Tetragonal VMo4Si3 from first principles

The starting structure is Materials Project mp-1207805.

Method
VASP relaxed the atoms and the lattice in PBE, with PBE PAW potentials (Si, V_pv, Mo_pv), a 520 eV cutoff, Gaussian smearing of 0.1 eV and 6×6×6 k-points along the computed cell's own vectors. The spins are collinear and spin–orbit coupling is left out, so no moment has an orbital part. An atom's moment is the part within a sphere round it, so the atoms' moments needn't add up to the cell's.

Computing times, on virtual CPUs of a shared server
Method | k-points | Work | Runs | Total CPU time
PBE (VASP) | 6×6×6 | 1 cell of 16 atoms, relaxed | 3 | 63 min
A total includes any relaxation, mostly from another method's geometry, and further runs for band edges, spin states, other properties or references, whose cells and meshes can differ.

The PBE formation energy is against the pure elements, each relaxed by the same method, and has no fitted corrections. In a test on known compounds, such values lay typically 0.05 eV per atom from measured enthalpies, and over 0.18 in one case of ten. It doesn't show whether the crystal is stable against other compounds.

Results
Net spin moment of the 16-atom cell: PBE gives 0.00 μB
Formation energy: PBE gives −0.469 eV/atom
Volume: PBE gives 14.07 Å³ per atom

In PBE the state given has no atom with a moment of 0.1 μB or more, and no gap or one of under 0.1 eV. Its spins started with sizes of 2.5 μB on V. The crystal was first relaxed from a start with parallel spins, and one other pattern of signs was then tried at that geometry. That ended with much the same moments as the first. An order that wasn't tried may lie lower. The relaxation kept the symmetry of the atoms and their starting spins. Any distortions of under 0.02 Å were then averaged out.

Structure
The crystal is tetragonal, I4/mcm (No. 140), with a = 9.650 Å, c = 4.834 Å. These and the sites are of the conventional cell, and the computed one has 16 atoms.

Element | Site | Position | Spin moment in PBE (μB)
Si | 4a | 0, 0, 1/4 | 0.00
Si | 8h | 0.3370, 0.1630, 0 | 0.00
V | 4b | 0, 1/2, 1/4 | 0.00
Mo | 16k | 0.0782, 0.2258, 0 | 0.00